Relaxed structures: MnZrF6

One point defect at a time was put into MnZrF6: Mn vacancy; H interstitial. The perfect cell has 32 atoms. Its lattice was held, and the atoms relaxed.

MnZrF6 (Fm-3m), spin-polarized, relaxed in r2SCAN (VASP):
{"group": "Fm-3m", "cell": {"a": 8.235}, "sites": [["F", "24e", 0, 0, 0.2552], ["Mn", "4a", 0, 0, 0], ["Zr", "4b", 0, 0, 0.5]]}

A neutral Mn vacancy in MnZrF6 (Fm-3m), 32-atom cell, spin-polarized, relaxed in r2SCAN (VASP):
{"group": "Pm-3m", "cell": {"a": 8.235}, "sites": [["F", "6e", 0, 0, 0.2675], ["F", "6f", 0.2547, 0.5, 0.5], ["F", "12h", 0, 0.2598, 0.5], ["Mn", "3c", 0, 0.5, 0.5], ["Zr", "1b", 0.5, 0.5, 0.5], ["Zr", "3d", 0, 0, 0.5]]}

A neutral Mn vacancy in MnZrF6 (Fm-3m), 32-atom cell, spin-polarized, relaxed in PBEsol (VASP):
{"group": "Pm-3m", "cell": {"a": 8.211}, "sites": [["F", "6e", 0, 0, 0.2674], ["F", "6f", 0.2547, 0.5, 0.5], ["F", "12h", 0, 0.2598, 0.5], ["Mn", "3c", 0, 0.5, 0.5], ["Zr", "1b", 0.5, 0.5, 0.5], ["Zr", "3d", 0, 0, 0.5]]}

A neutral H interstitial in MnZrF6 (Fm-3m), 32-atom cell, spin-polarized, relaxed in r2SCAN (VASP):
{"group": "P-43m", "cell": {"a": 8.235}, "sites": [["F", "12i", 0.0053, 0.2507, 0.2507], ["F", "12i", 0.2502, 0.2502, 0.495], ["H", "1a", 0, 0, 0], ["Mn", "4e", 0.2498, 0.2498, 0.7502], ["Zr", "4e", 0.2503, 0.2503, 0.2503]]}

A neutral H interstitial in MnZrF6 (Fm-3m), 32-atom cell, spin-polarized, relaxed in PBEsol (VASP):
{"group": "P-43m", "cell": {"a": 8.211}, "sites": [["F", "12i", 0.0052, 0.2508, 0.2508], ["F", "12i", 0.2503, 0.2503, 0.4952], ["H", "1a", 0, 0, 0], ["Mn", "4e", 0.2499, 0.2499, 0.7501], ["Zr", "4e", 0.2503, 0.2503, 0.2503]]}
